Relaxed structures: ThNi2Ge2

In strained ThNi2Ge2, one Ge atom in 10 was replaced by Ga, Sb or Pb. All runs used one cell of 25 atoms, in which the atoms and the lattice normal to the strained plane relaxed.

ThNi2Ge2 (I4/mmm), under +0.75% of biaxial strain in the (001) plane (on the ordered crystal's own axes), relaxed in PBEsol:
{"group": "I4/mmm", "cell": {"a": 4.165, "c": 9.523}, "sites": [["Ge", "4e", 0, 0, 0.3668], ["Ni", "4d", 0, 0.5, 0.25], ["Th", "2a", 0, 0, 0]]}

ThNi2Ge2 (I4/mmm), under +0.75% of biaxial strain in the (001) plane (on the ordered crystal's own axes), relaxed in r2SCAN:
{"group": "I4/mmm", "cell": {"a": 4.165, "c": 9.655}, "sites": [["Ge", "4e", 0, 0, 0.3666], ["Ni", "4d", 0, 0.5, 0.25], ["Th", "2a", 0, 0, 0]]}

Ga substituting for Ge in ThNi2Ge2 (I4/mmm), under +0.75% of biaxial strain in the (001) plane (on the ordered crystal's own axes), 1 in 10, relaxed in PBEsol:
{"group": "I4", "cell": {"a": 9.313, "c": 9.52}, "sites": [["Ga", "2a", 0, 0, 0.3615], ["Ge", "2a", 0, 0, 0.6271], ["Ge", "8c", 0.0989, 0.7008, 0.8683], ["Ge", "8c", 0.1017, 0.6998, 0.1349], ["Ni", "4b", 0, 0.5, 0.251], ["Ni", "8c", 0.0992, 0.1966, 0.7503], ["Ni", "8c", 0.101, 0.205, 0.2486], ["Th", "2a", 0, 0, 0.0024], ["Th", "8c", 0.0998, 0.6992, 0.4997]]}

Ga substituting for Ge in ThNi2Ge2 (I4/mmm), under +0.75% of biaxial strain in the (001) plane (on the ordered crystal's own axes), 1 in 10, relaxed in r2SCAN:
{"group": "I4", "cell": {"a": 9.313, "c": 9.657}, "sites": [["Ga", "2a", 0, 0, 0.3627], ["Ge", "2a", 0, 0, 0.6284], ["Ge", "8c", 0.0995, 0.7006, 0.8677], ["Ge", "8c", 0.1013, 0.6999, 0.1347], ["Ni", "4b", 0, 0.5, 0.251], ["Ni", "8c", 0.099, 0.1974, 0.7504], ["Ni", "8c", 0.1007, 0.2039, 0.2487], ["Th", "2a", 0, 0, 0.0019], ["Th", "8c", 0.0998, 0.6993, 0.4998]]}

Sb substituting for Ge in ThNi2Ge2 (I4/mmm), under +0.75% of biaxial strain in the (001) plane (on the ordered crystal's own axes), 1 in 10, relaxed in PBEsol:
{"group": "I4", "cell": {"a": 9.313, "c": 9.643}, "sites": [["Ge", "2a", 0, 0, 0.6409], ["Ge", "8c", 0.0915, 0.7017, 0.8712], ["Ge", "8c", 0.1006, 0.699, 0.1337], ["Ni", "4b", 0, 0.5, 0.2511], ["Ni", "8c", 0.1059, 0.1982, 0.7519], ["Ni", "8c", 0.1098, 0.2206, 0.242], ["Sb", "2a", 0, 0, 0.3555], ["Th", "2a", 0, 0, 0.0009], ["Th", "8c", 0.1009, 0.6989, 0.5013]]}

Sb substituting for Ge in ThNi2Ge2 (I4/mmm), under +0.75% of biaxial strain in the (001) plane (on the ordered crystal's own axes), 1 in 10, relaxed in r2SCAN:
{"group": "I4", "cell": {"a": 9.313, "c": 9.791}, "sites": [["Ge", "2a", 0, 0, 0.6418], ["Ge", "8c", 0.0925, 0.7013, 0.871], ["Ge", "8c", 0.1011, 0.6987, 0.1335], ["Ni", "4b", 0, 0.5, 0.2513], ["Ni", "8c", 0.1054, 0.1983, 0.7527], ["Ni", "8c", 0.1097, 0.2209, 0.2406], ["Sb", "2a", 0, 0, 0.3559], ["Th", "2a", 0, 0, 0.0011], ["Th", "8c", 0.1011, 0.6987, 0.5018]]}

Pb substituting for Ge in ThNi2Ge2 (I4/mmm), under +0.75% of biaxial strain in the (001) plane (on the ordered crystal's own axes), 1 in 10, relaxed in PBEsol:
{"group": "I4", "cell": {"a": 9.313, "c": 9.684}, "sites": [["Ge", "2a", 0, 0, 0.6354], ["Ge", "8c", 0.0889, 0.7024, 0.8741], ["Ge", "8c", 0.1028, 0.6993, 0.1365], ["Ni", "4b", 0, 0.5, 0.2522], ["Ni", "8c", 0.1057, 0.1937, 0.7533], ["Ni", "8c", 0.113, 0.2313, 0.238], ["Pb", "2a", 0, 0, 0.3476], ["Th", "2a", 0, 0, 0.0011], ["Th", "8c", 0.1003, 0.698, 0.501]]}

Pb substituting for Ge in ThNi2Ge2 (I4/mmm), under +0.75% of biaxial strain in the (001) plane (on the ordered crystal's own axes), 1 in 10, relaxed in r2SCAN:
{"group": "I4", "cell": {"a": 9.313, "c": 9.833}, "sites": [["Ge", "2a", 0, 0, 0.6363], ["Ge", "8c", 0.0902, 0.7019, 0.8737], ["Ge", "8c", 0.103, 0.6991, 0.1364], ["Ni", "4b", 0, 0.5, 0.2524], ["Ni", "8c", 0.1051, 0.1939, 0.7542], ["Ni", "8c", 0.1131, 0.2316, 0.2366], ["Pb", "2a", 0, 0, 0.3483], ["Th", "2a", 0, 0, 0.001], ["Th", "8c", 0.1006, 0.6978, 0.5016]]}
